Relaxed structures: Sb2SSeI2

In Sb2SSeI2, one Sb atom in 8 (3-fold site) was replaced by Ti or Pb. All runs used one cell of 24 atoms, in which the atoms and the lattice relaxed.

Ti substituting for Sb (3-fold site) in Sb2SSeI2 (P21/m), 1 in 8, spin-polarized, relaxed in PBE+D3(BJ) (VASP):
24
Lattice="0 -8.1104 0 -0.2901 0 -8.5591 10.3347 4.0552 0.168" pbc="T T T"
I 3.132 -3.032 -8.383
I 3.132 1.005 -8.383
Sb 8.66 -3.044 -7.382
Sb 8.66 1.017 -7.382
Se 0.21 -5.069 -7.133
Se 0.214 -1.014 -7.123
S 5.35 -3.263 -5.51
S 5.35 1.235 -5.51
Sb 3.826 -1.014 -5.382
Ti 3.869 -5.069 -4.694
I 1.82 -6.985 -4.302
I 1.82 -3.153 -4.302
I 8.319 -1.014 -4.286
I 8.398 3.041 -4.233
Sb 6.252 -3.024 -3.193
Sb 6.252 0.997 -3.193
S 4.518 -1.014 -2.944
S 4.606 -5.069 -2.563
Se 9.815 -3.041 -1.329
Se 9.815 1.013 -1.329
Sb 1.324 -5.069 -1.07
Sb 1.401 -1.014 -1.044
I 6.947 -5.069 -0.008
I 6.842 -1.014 -0.018

Pb substituting for Sb (3-fold site) in Sb2SSeI2 (P21/m), 1 in 8, relaxed in PBE+D3(BJ) (VASP):
24
Lattice="0 -8.1286 0 -0.1732 0 -8.5437 10.3298 4.0643 0.0257" pbc="T T T"
I 3.256 -3.03 -8.462
I 3.256 0.998 -8.462
Sb 8.812 -3.043 -7.381
Sb 8.812 1.011 -7.381
Se 0.384 -5.08 -7.081
Se 0.365 -1.016 -7.05
Pb 3.686 -5.08 -5.606
S 5.643 -2.926 -5.632
S 5.643 0.894 -5.632
Sb 3.926 -1.016 -5.336
I 8.538 -1.016 -4.288
I 8.401 3.048 -4.344
I 1.726 -7.149 -4.079
I 1.726 -3.012 -4.079
Sb 6.264 -3.085 -3.234
Sb 6.264 1.053 -3.234
S 4.627 -5.08 -2.935
S 4.564 -1.016 -2.909
Se 9.756 -3.046 -1.387
Se 9.756 1.014 -1.387
Sb 1.315 -5.08 -1.095
Sb 1.29 -1.016 -1.063
I 6.935 -1.016 -0.123
I 6.935 -5.08 -0.036
